Relaxed structures: Rb2K3Cl5

Films of Rb2K3Cl5 with (010) faces were cut to different thicknesses. Each has the bulk's composition, and bare surfaces. Indices refer to the conventional cell of the ordered crystal (C2/m). On the cubic axes of the simpler crystal in which K and Rb aren't told apart, (010) is of the type {110}. The in-plane lattice was held at the bulk's, and all atoms relaxed.

The (010) surface of Rb2K3Cl5 (C2/m), 5.3 Å film, relaxed in PBEsol (GPAW):
20
Lattice="15.6384 0.0003 0 -0.9295 6.5203 0 0 0 15.6724" pbc="T T F"
Rb 10.634 2.586 6.419
Cl 7.354 3.26 6.386
Rb 4.075 3.935 6.419
Cl 4.59 0.659 6.493
Cl 10.119 5.861 6.493
K 7.819 0 6.587
Cl 13.885 1.916 6.58
Cl 0.824 4.605 6.58
K 1.383 1.247 6.73
K 13.326 5.274 6.73
K 5.971 2.013 8.942
K 8.738 4.507 8.942
Cl 9.108 1.345 9.092
K -0.465 3.26 9.085
Cl 5.601 5.176 9.092
Cl 2.765 2.601 9.179
Cl 11.944 3.919 9.179
Cl 0 0 9.286
Rb 12.359 0.675 9.253
Rb 2.35 5.846 9.253

The (010) surface of Rb2K3Cl5 (C2/m), 8.0 Å film, relaxed in PBEsol (GPAW):
30
Lattice="15.6384 0.0003 0 -0.9295 6.5203 0 0 0 18.3447" pbc="T T F"
Rb 10.592 2.598 6.424
Rb 4.117 3.923 6.424
Cl 4.617 0.674 6.479
Cl 13.877 1.933 6.491
Cl 0.832 4.588 6.491
Cl 10.092 5.847 6.479
K 1.362 1.294 6.614
Cl 7.354 3.26 6.553
K 13.347 5.226 6.614
K 7.819 0 6.663
Cl 0 0 9.172
Rb 12.396 0.666 9.172
Cl 9.161 1.296 9.172
K 5.948 2.004 9.172
Cl 2.725 2.599 9.172
K -0.465 3.26 9.172
Cl 11.984 3.922 9.172
K 8.76 4.516 9.172
Cl 5.548 5.225 9.172
Rb 2.313 5.854 9.172
K 7.819 0 11.682
K 1.362 1.294 11.73
K 13.347 5.226 11.73
Cl 7.354 3.26 11.792
Cl 4.617 0.674 11.866
Cl 13.877 1.933 11.853
Rb 10.592 2.598 11.921
Rb 4.117 3.923 11.921
Cl 0.832 4.588 11.853
Cl 10.092 5.847 11.866

The (010) surface of Rb2K3Cl5 (C2/m), 10.7 Å film, relaxed in PBEsol (GPAW):
40
Lattice="15.6384 0.0003 0 -0.9295 6.5203 0 0 0 21.0171" pbc="T T F"
Rb 10.599 2.598 6.414
Rb 4.11 3.922 6.414
Cl 4.614 0.671 6.461
Cl 13.889 1.921 6.504
Cl 7.354 3.26 6.516
Cl 0.82 4.6 6.504
Cl 10.095 5.85 6.461
K 7.819 0 6.621
K 1.348 1.297 6.635
K 13.361 5.224 6.635
Cl 9.149 1.288 9.143
K 5.969 1.985 9.116
Cl 2.726 2.59 9.149
Cl 11.983 3.93 9.149
K 8.74 4.536 9.116
Cl 5.56 5.233 9.143
Cl 0 0 9.233
Rb 12.405 0.66 9.153
K -0.465 3.26 9.193
Rb 2.303 5.86 9.153
K 7.819 0 11.824
Cl 7.354 3.26 11.784
Cl 4.629 0.67 11.868
K 1.386 1.275 11.901
Cl 13.844 1.973 11.874
Rb 10.587 2.6 11.864
Rb 4.122 3.92 11.864
Cl 0.865 4.548 11.874
K 13.323 5.245 11.901
Cl 10.08 5.851 11.868
K 6.006 1.963 14.382
K -0.465 3.26 14.396
K 8.703 4.557 14.382
Cl 0 0 14.501
Cl 9.104 1.34 14.513
Cl 5.605 5.181 14.513
Rb 12.393 0.662 14.603
Cl 2.74 2.59 14.556
Cl 11.969 3.931 14.556
Rb 2.315 5.858 14.603
